Computed properties of GaB4AsSb4 (R3m)

This crystal was derived from GaAl4AsSb4 (R3m; itself made from AlSb by substitution) by replacing Al by B.

How was it computed?
Structure relaxed by r2SCAN in the program VASP. Also run on that structure: the hybrid HSE06 (VASP). Relaxed separately: PBEsol (VASP).

Computing times, on virtual CPUs of a shared AMD EPYC server
Method | k-points | One run
r2SCAN (VASP) | 7×7×7 | 3.6 min on 2 CPUs
PBEsol (VASP) | 7×7×7 | 3.6 min on 1 CPU
TASK (VASP) | 7×7×7 | 4.8 min on 1 CPU
HSE06 (VASP) | 8×8×8 | 69 min on 16 CPUs
One run is the wall time to compute the 10-atom cell from scratch, at fixed geometry with those k-points, plus any analysis of its bands, orbitals and charges, which differs between methods. HSE06 (VASP) takes its exact exchange from every second k-point along each axis.

Spin-orbit coupling is left out of the properties listed below, though the crystal holds Sb.

What does the calculation predict?
Property | r2SCAN | HSE06 | PBEsol
Band gap (eV) | 0.64 | 1.07 | 0.35
Formation energy (eV/atom) | 0.195 | n/a | 0.263
Volume per atom (Å³) | 19.07 | n/a | 18.83
Harmonic-mean electron mass (m_e) | 0.308 | n/a | 0.308
Harmonic-mean hole mass (m_e) | 0.21 | n/a | 0.21

In r2SCAN the gap is indirect; the valence edge is mainly As p, Sb p and B p.

What is known of its stability?
At 0 K, the machine-learned potential PET-OMAD-S finds no imaginary vibration in a supercell of 40 atoms. In r2SCAN it is unstable against its elements.

Where are the atoms?
data_GaB4AsSb4
_symmetry_space_group_name_H-M 'R3m'
_symmetry_Int_Tables_number 160
_cell_length_a 3.77
_cell_length_b 3.77
_cell_length_c 46.489
_cell_angle_alpha 90
_cell_angle_beta 90
_cell_angle_gamma 120
loop_
_atom_site_label
_atom_site_fract_x
_atom_site_fract_y
_atom_site_fract_z
B1 0 0 0.9983
B2 0 0 0.3967
B3 0 0 0.2014
B4 0 0 0.5999
Ga1 0 0 0.8031
As1 0 0 0.1567
Sb1 0 0 0.3476
Sb2 0 0 0.7462
Sb3 0 0 0.5509
Sb4 0 0 0.9493